TaPd (Pm-3m)

This crystal was modelled from TaPd (P4/nmm) by relaxing it anew from the CsCl type structure.

Method
We optimised the atoms and lattice with plane-wave r2SCAN in our DFT code, keeping the symmetry. For comparison we relaxed it with the hybrid HSE06 (our DFT code), PBEsol (VASP) and LDA+SOC (our DFT code).

Computing times, on virtual CPUs of a shared AMD EPYC server
Method | k-points | One run
r2SCAN (our DFT code) | 12×12×12 | 19 s on 1 CPU
r2SCAN (VASP) | 12×12×12 | not given
PBEsol (VASP) | 12×12×12 | not given
LDA+SOC (our DFT code) | 12×12×12 | 21 s on 1 CPU
SCAN (VASP) | 12×12×12 | not given
HSE06 (our DFT code) | 10×10×10 | 50 s on 2 CPUs
HISS (our DFT code) | 10×10×10 | 40 s on 2 CPUs
RPA@r2SCAN (VASP) | n/a | not given
PBEsol+DMFT (w2dynamics) | 14×14×14 | not given
One run is the wall time to compute the 2-atom cell from scratch, at fixed geometry with those k-points, plus any analysis of its bands, orbitals and charges, which differs between methods. The RPA's time for a cell covers about twenty starts of its program, on the primitive cell and several k-meshes, which count as one run. DMFT's k-points and times are for primitive cells, which can have fewer atoms, and one run covers its bands and all the iterations of its loop.

A machine-learned potential finds that this structure, once disturbed, distorts and gains at least 231 meV per atom. The Fermi velocity is from interpolated bands, which at times puts it 10 to 20% too low. HSE06 tends to make a metal's bands too wide and its moments too large, so a GGA is often nearer to measurement. The density of states is a broadened average over interpolated bands, and can be 20% or more from the value at the Fermi level itself.

Structure
The crystal is cubic (Pm-3m). Its primitive cell in POSCAR format:
TaPd
1.0
3.2104 0 0
0 3.2104 0
0 0 3.2104
Ta Pd
1 1
Direct
0 0 0
0.5 0.5 0.5

Properties
Formation energy (eV/atom): r2SCAN gives 0.029, HSE06 gives −0.030, PBEsol gives −0.020, LDA+SOC gives −0.032
Volume per atom (Å³): r2SCAN gives 16.54, HSE06 gives 16.54, PBEsol gives 16.28, LDA+SOC gives 15.89
Density of states at E_F (states/eV per atom): r2SCAN gives 1.24, HSE06 gives 1.13, PBEsol gives 1.26, LDA+SOC gives 1.23
Highest phonon at Γ (cm⁻¹): HSE06 gives 88, PBEsol gives 94, LDA+SOC gives 95
Mean Fermi velocity (10⁵ m/s): r2SCAN gives 4.0, HSE06 gives 4.4, PBEsol gives 4.1, LDA+SOC gives 4.0

It has no band gap in r2SCAN, and the states at the Fermi level are mainly Ta d and Pd d. It has none in HSE06 or HISS either. The force field EAM disagrees on the highest TO phonon at Γ, giving 165 cm⁻¹. The machine-learned potential SevenNet-0 disagrees on the formation energy, giving −0.188 eV/atom. Dynamical mean-field theory (PBEsol+DMFT in w2dynamics; U = 5.1 eV and J = 0.7 eV on Pd d) describes the paramagnet at 600 K. Such results depend on U and J. The paramagnet is a Fermi liquid. It has a mass enhancement of 1.0 and no large unscreened d moment.

Stability
At 0 K, r2SCAN finds it unstable against strain. In r2SCAN another structure, of space group P4/nmm, lies 405 meV/atom lower. The RPA's numerical error is about 5 meV per atom in a crystal with a clear gap and 15 in one without, or at times three times that, so it doesn't resolve smaller differences. Between two structures, the frozen 4f shell of Ta can add up to 5 meV per atom for each 1% by which their volumes differ. In RPA@r2SCAN (VASP), at the r2SCAN geometry, this crystal's formation energy from the elements is −0.021 eV/atom, and another structure, of space group P4/nmm, lies 372 meV/atom lower.